Relaxed structures: CeAgZnAs2

Films of CeAgZnAs2 with (11-20) faces were cut to different thicknesses. Each has the bulk's composition, and bare surfaces. The in-plane lattice was held at the bulk's, and all atoms relaxed.

The (11-20) surface of CeAgZnAs2 (P3m1), 6.5 Å film, spin-polarized, relaxed in PBE:
15
Lattice="6.9159 0 0 0 7.4901 0 0 0 17.3242" pbc="T T F"
As 1.737 3.671 6.3
As 5.273 6.231 6.483
Ce 0.046 1.232 6.572
Ag 2.591 6.156 6.746
Zn 4.143 3.989 6.912
As 1.606 0.074 8.662
As 5.254 2.431 8.662
Ag 2.402 2.581 8.662
Ce 0.078 4.958 8.662
Zn 4.577 7.321 8.662
Zn 4.143 3.989 10.412
Ag 2.591 6.156 10.578
Ce 0.046 1.232 10.752
As 5.273 6.231 10.841
As 1.737 3.671 11.024
